Al3In5N4P4 (Cm)

This crystal was modelled from Al2NP (Cm; itself made from BN by substitution) by replacing 62.5% of the Al by In in an ordered pattern.

Method
LDA: plane-wave DFT, gave the structure
SevenNet-l3i5: machine-learned potential, relaxed for itself

Computing times, on virtual CPUs of a shared Intel Xeon (Granite Rapids) server
Method | k-points | One run
LDA | 6×6×6 | 6 min on 1 CPU
r2SCAN | 6×6×6 | 4.3 min on 2 CPUs
SevenNet-l3i5 | n/a | under 1 s on 1 CPU
One run is the wall time to compute the 16-atom cell from scratch, at fixed geometry with those k-points, plus any analysis of its bands, orbitals and charges, which differs between methods.

The density of states is a broadened average over interpolated bands, and can be 20% or more from the value at the Fermi level itself. The formation energy's elemental references include orthorhombic P.

Structure
The crystal is monoclinic (Cm). Its primitive cell in extended XYZ format, in Å:
16
Lattice="0.0107 -7.3205 -0.0058 -6.2727 -3.6504 0.7935 1.3374 -3.6671 -6.298" pbc="T T T"
N 0.18 -7.468 -2.116
N -3.038 -9.141 -1.66
N 0.159 -3.496 -2.247
N -3.248 -5.478 -1.816
Al -5.939 -3.673 0.556
Al -2.802 -1.843 0.189
Al -5.209 -5.488 -2.018
In -5.949 -7.311 0.681
In -2.786 -5.47 0.281
In -2.103 -7.31 -2.487
In -5.211 -9.118 -2.094
In -2.091 -3.645 -2.476
P -2.452 -7.218 -4.963
P 0.687 -5.391 -5.36
P -2.308 -11.104 -4.924
P 0.851 -9.299 -5.238

Stability
At 0 K, SevenNet-l3i5 finds no imaginary vibration at the zone centre. Its LDA energy of mixing from Al2NP and In2NP in the R3m structure is −9 meV/atom.

Properties
Property | LDA | SevenNet-l3i5
Formation energy (eV/atom) | −0.303 | −0.216
Volume per atom (Å³) | 17.60 | 18.56
Bulk modulus (GPa) | n/a | 85
Density of states within 0.4 eV of E_F (states/eV per atom) | 0.10 | n/a

It has no band gap in LDA.